Crystal record: Cu2HgSiTe4 (Pmn21)

This crystal was built from Cu2HgSiS4 (Pmn21) by replacing S by Te.

VASP relaxed the cell in r2SCAN, with PBE PAW potentials (Si, Cu, Te, Hg), a 520 eV cutoff, Gaussian smearing of 0.02 eV. That geometry also served for the hybrid HSE06 (VASP). A copy was also relaxed with PBEsol (VASP) and the machine-learned potential SevenNet-l3i5.

Computing times, on virtual CPUs of a shared Intel Xeon server
Method | k-points | One run
r2SCAN (VASP) | 3×4×4 | not given
r2SCAN (GPAW) | 3×4×4 | 32 min on 8 CPUs
PBEsol (VASP) | 3×4×4 | not given
B1WC (VASP) | 2×2×2 | not given
HSE06 (VASP) | 2×2×2 | not given
SevenNet-l3i5 | n/a | under 1 s on 1 CPU
One run is the wall time to compute the 16-atom cell from scratch, at fixed geometry with those k-points, plus any analysis of its bands, orbitals and charges, which differs between methods.

Spin-orbit coupling is left out of the properties listed below, though the crystal holds Hg and Te.

Orthorhombic, Pmn21 (No. 31), with a = 8.643 Å, b = 7.343 Å, c = 7.064 Å
Si 2a (0, 0.326, 0.996)
Te 2a (0, 0.661, 0.903), 2a (0, 0.294, 0.356), 4b (0.232, 0.155, 0.864)
Cu 4b (0.251, 0.172, 0.500)
Hg 2a (0, 0.653, 0.502)

Cu has 4 Te at 2.56 to 2.59 Å; Si has 4 Te at 2.55 to 2.56 Å; Hg has 4 Te at 2.83 to 2.88 Å.

At 0 K, SevenNet-l3i5 finds no imaginary vibration at the zone centre.

Property | Method and value
Band gap (eV) | r2SCAN gives 0.41, HSE06 gives 0.95, PBEsol gives 0.13
Formation energy (eV/atom) | r2SCAN gives −0.148, PBEsol gives −0.080, SevenNet-l3i5 gives −0.117
Volume per atom (Å³) | r2SCAN gives 28.02, PBEsol gives 27.35, SevenNet-l3i5 gives 28.83
Bulk modulus (GPa) | SevenNet-l3i5 gives 44
Harmonic-mean electron mass (m_e) | r2SCAN gives 0.066
Harmonic-mean hole mass (m_e) | r2SCAN gives 0.20

In r2SCAN the gap is direct; the valence edge is mainly Te p and Cu d. mBJ in the program VASP has no result, as it failed a test of convergence.